Magnetic moments of AgCoGe2O6 (C2/c)

The starting structure is that of NaMnSi2O6 (C2/c), with Mn replaced by Co, Na replaced by Ag, and Si replaced by Ge.

VASP relaxed the atoms and the lattice in PBE+U, with PBE PAW potentials (O, Co, Ge_d, Ag), a 520 eV cutoff, Gaussian smearing of 0.05 eV, U = 3.32 eV on Co d and 4×4×4 k-points along the computed cell's own vectors. r2SCAN was run once at that geometry, with no U, from the same starting spins. The spins are collinear and spin–orbit coupling is left out, so no moment has an orbital part. An atom's moment is the part within a sphere round it, so the atoms' moments needn't add up to the cell's. In a test, such moments on V to Ni lay typically 0.2 to 0.4 μB from measured ordered moments. In a test, a search of spin orders like the one below ended with antiparallel spins for three in four known antiferromagnets, and with parallel ones for seven in eight ferromagnets.

Computing times, on virtual CPUs of a shared server
Method | k-points | Work | Runs | Total CPU time
PBE+U (VASP) | 4×4×4 | 1 cell of 20 atoms, relaxed | 24 | 9.4 h
r2SCAN (VASP) | 4×4×4 | 1 cell of 20 atoms, fixed geometry | 1 | 67 min
A total includes any relaxation, mostly from another method's geometry, and further runs for band edges, spin states, other properties or references, whose cells and meshes can differ.

The PBE+U formation energy is against the pure elements, each relaxed by the same method but with no U on Co. It includes the fitted corrections of Wang et al. (2021) that the Materials Project uses: −0.687 eV for each O and −1.638 eV for each Co. In a test on known compounds, such values lay typically 0.05 eV per atom from measured enthalpies, and over 0.18 in one case of ten. It doesn't show whether the crystal is stable against other compounds.

The crystal is monoclinic (C2/c). Its 20-atom cell in fractional coordinates:
a, b, c = 6.889, 6.889, 5.588 Å; α, β, γ = 104.16°, 104.16°, 82.6°
O 0.632 0.6521 0.4861
O 0.3479 0.368 0.0139
O 0.368 0.3479 0.5139
O 0.6521 0.632 0.9861
O 0.9255 0.3779 0.2351
O 0.6221 0.0745 0.2649
O 0.0745 0.6221 0.7649
O 0.3779 0.9255 0.7351
O 0.8223 0.9727 0.8844
O 0.0273 0.1777 0.6156
O 0.1777 0.0273 0.1156
O 0.9727 0.8223 0.3844
Co 0.895 0.105 0.25
Co 0.105 0.895 0.75
Ge 0.81 0.6222 0.2935
Ge 0.6222 0.81 0.7935
Ge 0.3778 0.19 0.2065
Ge 0.19 0.3778 0.7065
Ag 0.2893 0.7107 0.25
Ag 0.7107 0.2893 0.75

Spin moments in μB, in the same order of atoms:
PBE+U: 0.00 0.00 0.00 0.00 0.12 0.12 −0.12 −0.12 0.06 0.06 −0.06 −0.06 3.07 −3.07 0.01 −0.01 0.01 −0.01 −0.02 0.02
r2SCAN: 0.00 0.00 0.00 0.00 0.14 0.14 −0.14 −0.14 0.08 0.08 −0.08 −0.08 3.03 −3.03 0.01 −0.01 0.01 −0.01 −0.02 0.02

Net spin moment of the 20-atom cell: PBE+U gives 0.00 μB, r2SCAN gives 0.00 μB
Formation energy: PBE+U gives −1.570 eV/atom
Volume: PBE+U gives 12.43 Å³ per atom

In PBE+U the state given has antiparallel spins that cancel, and a gap at the computed k-points. Its spins started with sizes of 4 μB on Co. The crystal was first relaxed from a start with parallel spins, and one other pattern of signs was then tried at that geometry. That lay 42 meV per atom of Co below the first state, so it was relaxed in its turn and is the one given. The first had parallel spins, with a net moment of 8.00 μB for this cell. An order that wasn't tried may lie lower. The same was done from low starting moments on Co, which ended 27 meV per atom higher, with no moment on Co. The relaxation kept the symmetry of the atoms and their starting spins. Any distortions of under 0.02 Å were then averaged out.